Relaxed structures: FeCo2Ni

In FeCo2Ni, every Fe atom was replaced by Mn or Cu. Each began in the structure of FeCo2Ni, and the atoms and the lattice relaxed within its symmetry.

MnCo2Ni (I-4m2), spin-polarized, relaxed in PBEsol (VASP):
{"group": "I-4m2", "cell": {"a": 3.448, "c": 6.932}, "sites": [["Co", "2b", 0, 0, 0.5], ["Co", "2d", 0, 0.5, 0.75], ["Mn", "2a", 0, 0, 0], ["Ni", "2c", 0, 0.5, 0.25]]}

MnCo2Ni (I-4m2), spin-polarized, relaxed in LDA (our DFT code):
{"group": "I-4m2", "cell": {"a": 3.4, "c": 6.87}, "sites": [["Co", "2b", 0, 0, 0.5], ["Co", "2d", 0, 0.5, 0.75], ["Mn", "2a", 0, 0, 0], ["Ni", "2c", 0, 0.5, 0.25]]}

CuCo2Ni (I-4m2), spin-polarized, relaxed in LDA (our DFT code):
{"group": "I-4m2", "cell": {"a": 3.46, "c": 6.84}, "sites": [["Co", "2b", 0, 0, 0.5], ["Co", "2d", 0, 0.5, 0.75], ["Cu", "2a", 0, 0, 0], ["Ni", "2c", 0, 0.5, 0.25]]}
